Relaxed structures: In2GeTe

Biaxial strain was applied to In2GeTe in the (001) plane. Positive strain is tensile. The atoms and the rest of the lattice relaxed, so that the only stress is the imposed one.

In2GeTe (I-42d), relaxed in SG4 (VASP):
{"group": "I-42d", "cell": {"a": 6.348, "c": 12.756}, "sites": [["Ge", "4a", 0, 0, 0], ["In", "8d", 0.2075, 0.75, 0.125], ["Te", "4b", 0, 0, 0.5]]}

In2GeTe (I-42d), relaxed in HISS (our DFT code):
{"group": "I-42d", "cell": {"a": 6.352, "c": 12.726}, "sites": [["Ge", "4a", 0, 0, 0], ["In", "8d", 0.2069, 0.75, 0.125], ["Te", "4b", 0, 0, 0.5]]}

In2GeTe (I-42d), relaxed in vdW-DF-cx (SIESTA):
{"group": "I-42d", "cell": {"a": 6.428, "c": 12.906}, "sites": [["Ge", "4a", 0, 0, 0], ["In", "8d", 0.2071, 0.75, 0.125], ["Te", "4b", 0, 0, 0.5]]}

In2GeTe (I-42d), -1.6% biaxial strain in the (001) plane, relaxed in r2SCAN (our DFT code):
{"group": "I-42d", "cell": {"a": 6.292, "c": 13.029}, "sites": [["Ge", "4a", 0, 0, 0], ["In", "8d", 0.2053, 0.75, 0.125], ["Te", "4b", 0, 0, 0.5]]}

In2GeTe (I-42d), -1.6% biaxial strain in the (001) plane, relaxed in PBEsol (our DFT code):
{"group": "I-42d", "cell": {"a": 6.256, "c": 12.989}, "sites": [["Ge", "4a", 0, 0, 0], ["In", "8d", 0.2072, 0.75, 0.125], ["Te", "4b", 0, 0, 0.5]]}

In2GeTe (I-42d), -1.6% biaxial strain in the (001) plane, relaxed in SG4 (VASP):
{"group": "I-42d", "cell": {"a": 6.246, "c": 12.983}, "sites": [["Ge", "4a", 0, 0, 0], ["In", "8d", 0.207, 0.75, 0.125], ["Te", "4b", 0, 0, 0.5]]}

In2GeTe (I-42d), -1.6% biaxial strain in the (001) plane, relaxed in HISS (our DFT code):
{"group": "I-42d", "cell": {"a": 6.251, "c": 12.929}, "sites": [["Ge", "4a", 0, 0, 0], ["In", "8d", 0.2067, 0.75, 0.125], ["Te", "4b", 0, 0, 0.5]]}

In2GeTe (I-42d), -1.6% biaxial strain in the (001) plane, relaxed in vdW-DF-cx (SIESTA):
{"group": "I-42d", "cell": {"a": 6.325, "c": 13.133}, "sites": [["Ge", "4a", 0, 0, 0], ["In", "8d", 0.2064, 0.75, 0.125], ["Te", "4b", 0, 0, 0.5]]}

In2GeTe (I-42d), -0.8% biaxial strain in the (001) plane, relaxed in r2SCAN (our DFT code):
{"group": "I-42d", "cell": {"a": 6.343, "c": 12.922}, "sites": [["Ge", "4a", 0, 0, 0], ["In", "8d", 0.2055, 0.75, 0.125], ["Te", "4b", 0, 0, 0.5]]}

In2GeTe (I-42d), -0.8% biaxial strain in the (001) plane, relaxed in PBEsol (our DFT code):
{"group": "I-42d", "cell": {"a": 6.307, "c": 12.88}, "sites": [["Ge", "4a", 0, 0, 0], ["In", "8d", 0.2075, 0.75, 0.125], ["Te", "4b", 0, 0, 0.5]]}

In2GeTe (I-42d), -0.8% biaxial strain in the (001) plane, relaxed in SG4 (VASP):
{"group": "I-42d", "cell": {"a": 6.297, "c": 12.87}, "sites": [["Ge", "4a", 0, 0, 0], ["In", "8d", 0.2073, 0.75, 0.125], ["Te", "4b", 0, 0, 0.5]]}

In2GeTe (I-42d), -0.8% biaxial strain in the (001) plane, relaxed in HISS (our DFT code):
{"group": "I-42d", "cell": {"a": 6.302, "c": 12.828}, "sites": [["Ge", "4a", 0, 0, 0], ["In", "8d", 0.2068, 0.75, 0.125], ["Te", "4b", 0, 0, 0.5]]}

In2GeTe (I-42d), -0.8% biaxial strain in the (001) plane, relaxed in vdW-DF-cx (SIESTA):
{"group": "I-42d", "cell": {"a": 6.376, "c": 13.019}, "sites": [["Ge", "4a", 0, 0, 0], ["In", "8d", 0.2067, 0.75, 0.125], ["Te", "4b", 0, 0, 0.5]]}

In2GeTe (I-42d), +0.8% biaxial strain in the (001) plane, relaxed in r2SCAN (our DFT code):
{"group": "I-42d", "cell": {"a": 6.446, "c": 12.707}, "sites": [["Ge", "4a", 0, 0, 0], ["In", "8d", 0.2059, 0.75, 0.125], ["Te", "4b", 0, 0, 0.5]]}

In2GeTe (I-42d), +0.8% biaxial strain in the (001) plane, relaxed in PBEsol (our DFT code):
{"group": "I-42d", "cell": {"a": 6.409, "c": 12.655}, "sites": [["Ge", "4a", 0, 0, 0], ["In", "8d", 0.208, 0.75, 0.125], ["Te", "4b", 0, 0, 0.5]]}

In2GeTe (I-42d), +0.8% biaxial strain in the (001) plane, relaxed in SG4 (VASP):
{"group": "I-42d", "cell": {"a": 6.398, "c": 12.64}, "sites": [["Ge", "4a", 0, 0, 0], ["In", "8d", 0.2078, 0.75, 0.125], ["Te", "4b", 0, 0, 0.5]]}

In2GeTe (I-42d), +0.8% biaxial strain in the (001) plane, relaxed in HISS (our DFT code):
{"group": "I-42d", "cell": {"a": 6.403, "c": 12.623}, "sites": [["Ge", "4a", 0, 0, 0], ["In", "8d", 0.207, 0.75, 0.125], ["Te", "4b", 0, 0, 0.5]]}

In2GeTe (I-42d), +0.8% biaxial strain in the (001) plane, relaxed in vdW-DF-cx (SIESTA):
{"group": "I-42d", "cell": {"a": 6.479, "c": 12.792}, "sites": [["Ge", "4a", 0, 0, 0], ["In", "8d", 0.2074, 0.75, 0.125], ["Te", "4b", 0, 0, 0.5]]}

In2GeTe (I-42d), +1.6% biaxial strain in the (001) plane, relaxed in r2SCAN (our DFT code):
{"group": "I-42d", "cell": {"a": 6.497, "c": 12.597}, "sites": [["Ge", "4a", 0, 0, 0], ["In", "8d", 0.206, 0.75, 0.125], ["Te", "4b", 0, 0, 0.5]]}

In2GeTe (I-42d), +1.6% biaxial strain in the (001) plane, relaxed in PBEsol (our DFT code):
{"group": "I-42d", "cell": {"a": 6.46, "c": 12.534}, "sites": [["Ge", "4a", 0, 0, 0], ["In", "8d", 0.2083, 0.75, 0.125], ["Te", "4b", 0, 0, 0.5]]}

In2GeTe (I-42d), +1.6% biaxial strain in the (001) plane, relaxed in SG4 (VASP):
{"group": "I-42d", "cell": {"a": 6.449, "c": 12.518}, "sites": [["Ge", "4a", 0, 0, 0], ["In", "8d", 0.2081, 0.75, 0.125], ["Te", "4b", 0, 0, 0.5]]}

In2GeTe (I-42d), +1.6% biaxial strain in the (001) plane, relaxed in HISS (our DFT code):
{"group": "I-42d", "cell": {"a": 6.454, "c": 12.519}, "sites": [["Ge", "4a", 0, 0, 0], ["In", "8d", 0.2071, 0.75, 0.125], ["Te", "4b", 0, 0, 0.5]]}

In2GeTe (I-42d), +1.6% biaxial strain in the (001) plane, relaxed in vdW-DF-cx (SIESTA):
{"group": "I-42d", "cell": {"a": 6.53, "c": 12.677}, "sites": [["Ge", "4a", 0, 0, 0], ["In", "8d", 0.2078, 0.75, 0.125], ["Te", "4b", 0, 0, 0.5]]}

In2GeTe (I-42d), +1.6% biaxial strain in the (001) plane, other dimensions held, relaxed in r2SCAN (our DFT code):
{"group": "I-42d", "cell": {"a": 6.497, "c": 12.816}, "sites": [["Ge", "4a", 0, 0, 0], ["In", "8d", 0.2056, 0.75, 0.125], ["Te", "4b", 0, 0, 0.5]]}

In2GeTe (I-42d), +1.6% biaxial strain in the (001) plane, other dimensions held, relaxed in PBEsol (our DFT code):
{"group": "I-42d", "cell": {"a": 6.46, "c": 12.768}, "sites": [["Ge", "4a", 0, 0, 0], ["In", "8d", 0.2077, 0.75, 0.125], ["Te", "4b", 0, 0, 0.5]]}

In2GeTe (I-42d), +1.6% biaxial strain in the (001) plane, other dimensions held, relaxed in SG4 (VASP):
{"group": "I-42d", "cell": {"a": 6.449, "c": 12.755}, "sites": [["Ge", "4a", 0, 0, 0], ["In", "8d", 0.2074, 0.75, 0.125], ["Te", "4b", 0, 0, 0.5]]}

In2GeTe (I-42d), +1.6% biaxial strain in the (001) plane, other dimensions held, relaxed in HISS (our DFT code):
{"group": "I-42d", "cell": {"a": 6.454, "c": 12.726}, "sites": [["Ge", "4a", 0, 0, 0], ["In", "8d", 0.2066, 0.75, 0.125], ["Te", "4b", 0, 0, 0.5]]}

In2GeTe (I-42d), +1.6% biaxial strain in the (001) plane, other dimensions held, relaxed in vdW-DF-cx (SIESTA):
{"group": "I-42d", "cell": {"a": 6.53, "c": 12.908}, "sites": [["Ge", "4a", 0, 0, 0], ["In", "8d", 0.2072, 0.75, 0.125], ["Te", "4b", 0, 0, 0.5]]}
